Crystal record: W2MoCr (Fm-3m)

W2MoCr was built from V2MoCr (Fm-3m) by replacing V by W.

Method
The geometry is from r2SCAN (VASP, 500 eV cutoff) under symmetry constraints. Values from PBEsol (VASP) follow a separate relaxation.

Computing times, on virtual CPUs of a shared Intel Xeon server
Method | k-points | One run
r2SCAN (VASP) | 10×10×10 | not given
PBEsol (VASP) | 10×10×10 | not given
MVS (VASP) | 10×10×10 | not given
LAK (VASP) | 10×10×10 | not given
HSE06 (VASP) | 8×8×8 | not given
HSEsol (VASP) | 8×8×8 | not given
PBEsol+DMFT (w2dynamics) | 16×16×16 | 18 min on 8 CPUs
One run is the wall time to compute the 4-atom cell from scratch, at fixed geometry with those k-points, plus any analysis of its bands, orbitals and charges, which differs between methods. HSE06 (VASP) takes its exact exchange from every second k-point along each axis. HSEsol (VASP) takes its exact exchange from every second k-point along each axis. DMFT's k-points and times are for primitive cells, which can have fewer atoms, and one run covers its bands and all the iterations of its loop.

The properties listed below are for a state with no moment on Cr. The thermal expansion is from quasi-harmonic theory to first order, for the perfect crystal. Against 74 measured crystals, r2SCAN's mean coefficient was typically 10% off, and one time in ten 30% or more. PBEsol's was no worse, at 9% and 21%. The phonons were computed in supercells, with k-meshes of their own and a smearing of 0.3 eV. The learned potential's expansion is only a rough guide: typically 10% off PBEsol's, and at times a third or more. A metal's electrons add a small part, which the learned potential leaves out. The heat capacity is that of harmonic phonons and any free electrons at the static lattice, with the work of expansion. Against 65 measured crystals, the heat capacity in r2SCAN or PBEsol was typically 1.5% off, and one time in ten 5% or more.

Properties
Method | Formation energy (eV/atom) | Volume per atom (Å³) | Mean linear thermal expansion coefficient at 300 K (10⁻⁶/K) | Heat capacity at constant pressure at 300 K (J/(K·mol of atoms))
r2SCAN | 0.116 | 14.78 | 4.97 | 23.5
PBEsol | 0.041 | 14.53 | 5.04 | 23.6

It has no band gap in r2SCAN, and the states at the Fermi level are mainly Cr d and Mo d. It has none in HSE06 or HSEsol either. Dynamical mean-field theory (PBEsol+DMFT in w2dynamics; U = 4.5 eV and J = 0.7 eV on Cr d; U = 3.2 eV and J = 0.53 eV on Mo d) describes the paramagnet at 600 K. Such results depend on U and J. The paramagnet is a Fermi liquid. It has a mass enhancement of 1.1 and no large unscreened d moment.

Stability
At 0 K, r2SCAN finds no imaginary vibration at the zone centre. In r2SCAN it is unstable against its elements.

Structure
The crystal is cubic (Fm-3m). Its primitive cell in extended XYZ format, in Å:
4
Lattice="0 3.0918 3.0918 3.0918 0 3.0918 3.0918 3.0918 0" pbc="T T T"
W 1.546 1.546 1.546
W 4.638 4.638 4.638
Cr 3.092 3.092 3.092
Mo 0 0 0